Relaxed structures: Si

In pure Si, one Si atom in 54 was replaced by Sb or Bi. All runs used one cell of 54 atoms, in which the atoms and the lattice relaxed.

Sb substituting for Si in Si (Fd-3m), 1 in 54, relaxed in r2SCAN (VASP):
{"group": "F-43m", "cell": {"a": 16.367}, "sites": [["Sb", "4d", 0.25, 0.25, 0.75], ["Si", "4b", 0, 0, 0.5], ["Si", "16e", 0.0832, 0.0832, 0.4168], ["Si", "16e", 0.0835, 0.0835, 0.0835], ["Si", "16e", 0.1598, 0.1598, 0.8402], ["Si", "16e", 0.1667, 0.1667, 0.1667], ["Si", "24f", 0, 0, 0.1662], ["Si", "24g", 0.0837, 0.25, 0.25], ["Si", "48h", 0.0006, 0.1669, 0.3331], ["Si", "48h", 0.0818, 0.0818, 0.749]]}

Bi substituting for Si in Si (Fd-3m), 1 in 54, relaxed in r2SCAN (VASP):
{"group": "F-43m", "cell": {"a": 16.387}, "sites": [["Bi", "4d", 0.25, 0.25, 0.75], ["Si", "4b", 0, 0, 0.5], ["Si", "16e", 0.0833, 0.0833, 0.4167], ["Si", "16e", 0.0835, 0.0835, 0.0835], ["Si", "16e", 0.1578, 0.1578, 0.8422], ["Si", "16e", 0.1667, 0.1667, 0.1667], ["Si", "24f", 0, 0, 0.1663], ["Si", "24g", 0.0837, 0.25, 0.25], ["Si", "48h", 0.0005, 0.1669, 0.3331], ["Si", "48h", 0.0816, 0.0816, 0.7491]]}

Bi substituting for Si in Si (Fd-3m), 1 in 54, relaxed in PBEsol (GPAW):
{"group": "F-43m", "cell": {"a": 16.385}, "sites": [["Bi", "4d", 0.25, 0.25, 0.75], ["Si", "4b", 0, 0, 0.5], ["Si", "16e", 0.0832, 0.0832, 0.4168], ["Si", "16e", 0.0835, 0.0835, 0.0835], ["Si", "16e", 0.1578, 0.1578, 0.8422], ["Si", "16e", 0.1667, 0.1667, 0.1667], ["Si", "24f", 0, 0, 0.1663], ["Si", "24g", 0.0838, 0.25, 0.25], ["Si", "48h", 0.0006, 0.1669, 0.3331], ["Si", "48h", 0.0815, 0.0815, 0.7489]]}
